Relaxed structures: Ga2Al2BN5

In Ga2Al2BN5, every Al atom was replaced by Sc, Y or In. Each began in the structure of Ga2Al2BN5, and the atoms and the lattice relaxed within its symmetry.

Ga2Al2BN5 (Imm2), relaxed in HSE06 (our DFT code):
{"group": "Imm2", "cell": {"a": 2.994, "b": 2.998, "c": 21.753}, "sites": [["Al", "2b", 0, 0.5, 0.2095], ["Al", "2b", 0, 0.5, 0.9972], ["B", "2b", 0, 0.5, 0.7987], ["Ga", "2b", 0, 0.5, 0.3911], ["Ga", "2b", 0, 0.5, 0.6034], ["N", "2a", 0, 0, 0.1586], ["N", "2a", 0, 0, 0.3361], ["N", "2a", 0, 0, 0.5483], ["N", "2a", 0, 0, 0.7609], ["N", "2a", 0, 0, 0.9462]]}

Ga2Al2BN5 (Imm2), relaxed in AM05 (VASP):
{"group": "Imm2", "cell": {"a": 2.997, "b": 3.001, "c": 21.771}, "sites": [["Al", "2a", 0, 0, 0.2094], ["Al", "2a", 0, 0, 0.9971], ["B", "2a", 0, 0, 0.7988], ["Ga", "2a", 0, 0, 0.391], ["Ga", "2a", 0, 0, 0.6034], ["N", "2b", 0, 0.5, 0.1584], ["N", "2b", 0, 0.5, 0.3361], ["N", "2b", 0, 0.5, 0.5485], ["N", "2b", 0, 0.5, 0.7612], ["N", "2b", 0, 0.5, 0.946]]}

Ga2Sc2BN5 (Imm2), unstable to distortion according to a learned potential, relaxed in PBEsol (our DFT code):
{"group": "Imm2", "cell": {"a": 3.112, "b": 3.128, "c": 22.973}, "sites": [["B", "2b", 0, 0.5, 0.8029], ["Ga", "2b", 0, 0.5, 0.3872], ["Ga", "2b", 0, 0.5, 0.6031], ["N", "2a", 0, 0, 0.154], ["N", "2a", 0, 0, 0.3372], ["N", "2a", 0, 0, 0.5528], ["N", "2a", 0, 0, 0.7693], ["N", "2a", 0, 0, 0.9377], ["Sc", "2b", 0, 0.5, 0.2111], ["Sc", "2b", 0, 0.5, 0.9949]]}

Ga2Sc2BN5 (Imm2), unstable to distortion according to a learned potential, relaxed in r2SCAN (our DFT code):
{"group": "Imm2", "cell": {"a": 3.125, "b": 3.138, "c": 23.023}, "sites": [["B", "2a", 0, 0, 0.8031], ["Ga", "2a", 0, 0, 0.3873], ["Ga", "2a", 0, 0, 0.603], ["N", "2b", 0, 0.5, 0.1535], ["N", "2b", 0, 0.5, 0.3378], ["N", "2b", 0, 0.5, 0.5529], ["N", "2b", 0, 0.5, 0.7691], ["N", "2b", 0, 0.5, 0.9375], ["Sc", "2a", 0, 0, 0.2109], ["Sc", "2a", 0, 0, 0.995]]}

Ga2Y2BN5 (Imm2), unstable to distortion according to a learned potential, relaxed in PBEsol (our DFT code):
{"group": "Imm2", "cell": {"a": 3.225, "b": 3.245, "c": 23.642}, "sites": [["B", "2a", 0, 0, 0.806], ["Ga", "2a", 0, 0, 0.3838], ["Ga", "2a", 0, 0, 0.6031], ["N", "2b", 0, 0.5, 0.1509], ["N", "2b", 0, 0.5, 0.3375], ["N", "2b", 0, 0.5, 0.5558], ["N", "2b", 0, 0.5, 0.7756], ["N", "2b", 0, 0.5, 0.9311], ["Y", "2a", 0, 0, 0.2129], ["Y", "2a", 0, 0, 0.9932]]}

Ga2Y2BN5 (Imm2), unstable to distortion according to a learned potential, relaxed in r2SCAN (our DFT code):
{"group": "Imm2", "cell": {"a": 3.237, "b": 3.257, "c": 23.757}, "sites": [["B", "2a", 0, 0, 0.8064], ["Ga", "2a", 0, 0, 0.384], ["Ga", "2a", 0, 0, 0.603], ["N", "2b", 0, 0.5, 0.1504], ["N", "2b", 0, 0.5, 0.3383], ["N", "2b", 0, 0.5, 0.556], ["N", "2b", 0, 0.5, 0.7752], ["N", "2b", 0, 0.5, 0.931], ["Y", "2a", 0, 0, 0.2125], ["Y", "2a", 0, 0, 0.9933]]}

Ga2In2BN5 (Imm2), unstable to distortion according to a learned potential, relaxed in PBEsol (our DFT code):
{"group": "Imm2", "cell": {"a": 3.134, "b": 3.137, "c": 23.497}, "sites": [["B", "2b", 0, 0.5, 0.1957], ["Ga", "2b", 0, 0.5, 0.3969], ["Ga", "2b", 0, 0.5, 0.6137], ["In", "2b", 0, 0.5, 0.0054], ["In", "2b", 0, 0.5, 0.7885], ["N", "2a", 0, 0, 0.1626], ["N", "2a", 0, 0, 0.3489], ["N", "2a", 0, 0, 0.5658], ["N", "2a", 0, 0, 0.7276], ["N", "2a", 0, 0, 0.945]]}

Ga2In2BN5 (Imm2), unstable to distortion according to a learned potential, relaxed in r2SCAN (our DFT code):
{"group": "Imm2", "cell": {"a": 3.142, "b": 3.144, "c": 23.524}, "sites": [["B", "2a", 0, 0, 0.1955], ["Ga", "2a", 0, 0, 0.397], ["Ga", "2a", 0, 0, 0.6135], ["In", "2a", 0, 0, 0.0053], ["In", "2a", 0, 0, 0.7888], ["N", "2b", 0, 0.5, 0.162], ["N", "2b", 0, 0.5, 0.3491], ["N", "2b", 0, 0.5, 0.5657], ["N", "2b", 0, 0.5, 0.728], ["N", "2b", 0, 0.5, 0.945]]}

Ga2In2BN5 (Imm2), unstable to distortion according to a learned potential, relaxed in AM05 (VASP):
{"group": "Imm2", "cell": {"a": 3.134, "b": 3.136, "c": 23.48}, "sites": [["B", "2b", 0, 0.5, 0.1956], ["Ga", "2b", 0, 0.5, 0.397], ["Ga", "2b", 0, 0.5, 0.6137], ["In", "2b", 0, 0.5, 0.0054], ["In", "2b", 0, 0.5, 0.7885], ["N", "2a", 0, 0, 0.1625], ["N", "2a", 0, 0, 0.349], ["N", "2a", 0, 0, 0.5658], ["N", "2a", 0, 0, 0.7276], ["N", "2a", 0, 0, 0.945]]}

Ga2Sc2BN5 (Imm2), held on the lattice of Ga2Al2BN5, relaxed in HSE06 (our DFT code):
{"group": "Imm2", "cell": {"a": 2.994, "b": 2.998, "c": 21.753}, "sites": [["B", "2a", 0, 0, 0.8029], ["Ga", "2a", 0, 0, 0.3861], ["Ga", "2a", 0, 0, 0.6035], ["N", "2b", 0, 0.5, 0.1542], ["N", "2b", 0, 0.5, 0.3359], ["N", "2b", 0, 0.5, 0.553], ["N", "2b", 0, 0.5, 0.7709], ["N", "2b", 0, 0.5, 0.9365], ["Sc", "2a", 0, 0, 0.2123], ["Sc", "2a", 0, 0, 0.9946]]}

Ga2Sc2BN5 (Imm2), held on the lattice of Ga2Al2BN5, relaxed in PBEsol (our DFT code):
{"group": "Imm2", "cell": {"a": 2.998, "b": 3.002, "c": 21.79}, "sites": [["B", "2b", 0, 0.5, 0.8026], ["Ga", "2b", 0, 0.5, 0.3862], ["Ga", "2b", 0, 0.5, 0.6035], ["N", "2a", 0, 0, 0.1543], ["N", "2a", 0, 0, 0.3356], ["N", "2a", 0, 0, 0.5531], ["N", "2a", 0, 0, 0.7711], ["N", "2a", 0, 0, 0.9366], ["Sc", "2b", 0, 0.5, 0.2123], ["Sc", "2b", 0, 0.5, 0.9947]]}

Ga2Sc2BN5 (Imm2), held on the lattice of Ga2Al2BN5, relaxed in r2SCAN (our DFT code):
{"group": "Imm2", "cell": {"a": 3.0, "b": 3.004, "c": 21.76}, "sites": [["B", "2a", 0, 0, 0.8029], ["Ga", "2a", 0, 0, 0.3863], ["Ga", "2a", 0, 0, 0.6035], ["N", "2b", 0, 0.5, 0.1539], ["N", "2b", 0, 0.5, 0.3361], ["N", "2b", 0, 0.5, 0.5532], ["N", "2b", 0, 0.5, 0.771], ["N", "2b", 0, 0.5, 0.9364], ["Sc", "2a", 0, 0, 0.2122], ["Sc", "2a", 0, 0, 0.9947]]}
